Relaxed structures: TiS

In TiS, every S atom was replaced by O or Te. Each began in the structure of TiS, and the atoms and the lattice relaxed within its symmetry.

TiS (P-6m2), relaxed in vdW-DF2 (VASP):
{"group": "P-6m2", "cell": {"a": 3.369, "c": 3.295}, "sites": [["S", "1b", 0, 0, 0.5], ["Ti", "1e", "2/3", "1/3", 0]]}

TiS (P-6m2), relaxed in revTPSS (VASP):
{"group": "P-6m2", "cell": {"a": 3.244, "c": 3.222}, "sites": [["S", "1b", 0, 0, 0.5], ["Ti", "1e", "2/3", "1/3", 0]]}

TiO (P-6m2), relaxed in vdW-DF2 (VASP):
{"group": "P-6m2", "cell": {"a": 2.88, "c": 2.888}, "sites": [["O", "1b", 0, 0, 0.5], ["Ti", "1e", "2/3", "1/3", 0]]}

TiO (P-6m2), relaxed in revTPSS (VASP):
{"group": "P-6m2", "cell": {"a": 2.811, "c": 2.825}, "sites": [["O", "1b", 0, 0, 0.5], ["Ti", "1e", "2/3", "1/3", 0]]}

TiTe (P-6m2), relaxed in vdW-DF2 (VASP):
{"group": "P-6m2", "cell": {"a": 3.829, "c": 3.732}, "sites": [["Te", "1b", 0, 0, 0.5], ["Ti", "1e", "2/3", "1/3", 0]]}

TiTe (P-6m2), relaxed in revTPSS (VASP):
{"group": "P-6m2", "cell": {"a": 3.613, "c": 3.644}, "sites": [["Te", "1b", 0, 0, 0.5], ["Ti", "1e", "2/3", "1/3", 0]]}

TiTe (P-6m2), relaxed in AM05 (SIESTA):
{"group": "P-6m2", "cell": {"a": 3.624, "c": 3.655}, "sites": [["Te", "1b", 0, 0, 0.5], ["Ti", "1e", "2/3", "1/3", 0]]}
